Relaxed structures: LiBr

In LiBr, one Br atom in 16 was replaced by S, Cl or Te. All runs used one cell of 32 atoms, in which the atoms and the lattice relaxed.

S substituting for Br in LiBr (Fm-3m), 1 in 16, relaxed in PBEsol (Quantum ESPRESSO):
{"group": "Im-3m", "cell": {"a": 10.778}, "sites": [["Br", "6b", 0, 0, 0.5], ["Br", "24h", 0, 0.2496, 0.2496], ["Li", "8c", 0.25, 0.25, 0.25], ["Li", "12d", 0, 0.25, 0.5], ["Li", "12e", 0, 0, 0.2372], ["S", "2a", 0, 0, 0]]}

Cl substituting for Br in LiBr (Fm-3m), 1 in 16, relaxed in PBEsol (Quantum ESPRESSO):
{"group": "Im-3m", "cell": {"a": 10.783}, "sites": [["Br", "6b", 0, 0, 0.5], ["Br", "24h", 0, 0.249, 0.249], ["Cl", "2a", 0, 0, 0], ["Li", "8c", 0.25, 0.25, 0.25], ["Li", "12d", 0, 0.25, 0.5], ["Li", "12e", 0, 0, 0.2427]]}

Te substituting for Br in LiBr (Fm-3m), 1 in 16, spin-polarized, relaxed in PBEsol (Quantum ESPRESSO):
{"group": "Im-3m", "cell": {"a": 10.89}, "sites": [["Br", "6b", 0, 0, 0.5], ["Br", "24h", 0, 0.2517, 0.2517], ["Li", "8c", 0.25, 0.25, 0.25], ["Li", "12d", 0, 0.25, 0.5], ["Li", "12e", 0, 0, 0.2595], ["Te", "2a", 0, 0, 0]]}
